Pb3ZnSeTe3 (P4/mmm)

Pb3ZnSeTe3 was built from Pb3SnSeTe3 (P4/mmm; itself made from Pb3SnTe4 by substitution) by replacing Sn by Zn.

We optimised the atoms and lattice with plane-wave PBEsol in GPAW, keeping the symmetry. For comparison we relaxed it with the machine-learned potential PET-OMat-S.

Computing times, on virtual CPUs of a shared server
Method | k-points | One run
PBEsol (GPAW) | 9×9×3 | 3.1 min on 2 CPUs
PET-OMat-S | n/a | under 1 s on 1 CPU
One run is the wall time to compute the 8-atom cell from scratch, at fixed geometry with those k-points, plus any analysis of its bands, orbitals and charges, which differs between methods.

A machine-learned potential finds that this structure, once disturbed, distorts and gains at least 65 meV per atom.

The crystal is tetragonal (P4/mmm). Its primitive cell in JSON:
{"lattice_angstrom": [[3.1094, 0.0, 3.1094], [3.1094, 0.0, -3.1094], [0.0, 12.2093, 0.0]], "species": ["Se", "Zn", "Te", "Te", "Te", "Pb", "Pb", "Pb"], "fractional": [[0.5, 0.5, 0.5], [0.0, 0.0, 0.0], [0.0, 0.0, 0.2289], [0.5, 0.5, 0.0], [0.0, 0.0, 0.7711], [0.5, 0.5, 0.748], [0.0, 0.0, 0.5], [0.5, 0.5, 0.252]]}

Zn has 6 Te at 2.79 to 3.11 Å.

At 0 K, PET-OMat-S finds it unstable, with imaginary vibration at the zone centre (down to 102i cm⁻¹).

Method | Formation energy (eV/atom) | Volume per atom (Å³) | Bulk modulus (GPa)
PBEsol | −0.287 | 29.51 | n/a
PET-OMat-S | −0.337 | 31.54 | 42

It has no band gap in PBEsol. The tight-binding model GFN1-xTB disagrees on the bulk modulus, giving 81 GPa.